Tetragonal KNaAl2Si2 from first principles

The starting structure is a calculated one from the Open Quantum Materials Database.

How was it computed?
The geometry is from r2SCAN (VASP, 520 eV cutoff) under symmetry constraints. Values from PBEsol (Quantum ESPRESSO), the machine-learned potential SevenNet-0 and LDA (GPAW) follow a separate relaxation.

Computing times, on virtual CPUs of a shared Intel Xeon server
Method | k-points | One run
r2SCAN (VASP) | 9×9×5 | not given
r2SCAN (GPAW) | 9×9×5 | 2.2 min on 4 CPUs
PBEsol (Quantum ESPRESSO) | 9×9×5 | not given
LDA (GPAW) | 9×9×5 | 54 s on 2 CPUs
TASK (GPAW) | 9×9×5 | 69 s on 2 CPUs
r2SCAN+rVV10 (VASP) | 9×9×5 | not given
HSE12 (VASP) | 5×5×3 | not given
HSE06 (VASP) | 8×8×6 | not given
SevenNet-0 | n/a | under 1 s on 1 CPU
One run is the wall time to compute the 6-atom cell from scratch, at fixed geometry with those k-points, plus any analysis of its bands, orbitals and charges, which differs between methods. HSE06 (VASP) takes its exact exchange from every second k-point along each axis.

Where are the atoms?
The crystal is tetragonal (P4mm). Its primitive cell in JSON:
{"lattice_angstrom": [[4.1603, 0.0, 0.0], [0.0, 4.1603, 0.0], [0.0, 0.0, 8.0764]], "species": ["Na", "Al", "Al", "Si", "Si", "K"], "fractional": [[0.5, 0.5, 0.3118], [0.5, 0.0, 0.626], [0.0, 0.5, 0.626], [0.0, 0.0, 0.4369], [0.5, 0.5, 0.8099], [0.0, 0.0, 0.9983]]}

What is known of its stability?
At 0 K, SevenNet-0 finds no imaginary vibration in a supercell of 24 atoms.

What does the calculation predict?
Method | Formation energy (eV/atom) | Volume per atom (Å³) | Bulk modulus (GPa)
r2SCAN | −0.140 | 23.30 | n/a
PBEsol | −0.091 | 22.80 | n/a
SevenNet-0 | −0.128 | 24.03 | 22
LDA | −0.118 | 21.88 | n/a

It has no band gap in r2SCAN. It has none in HSE06 either.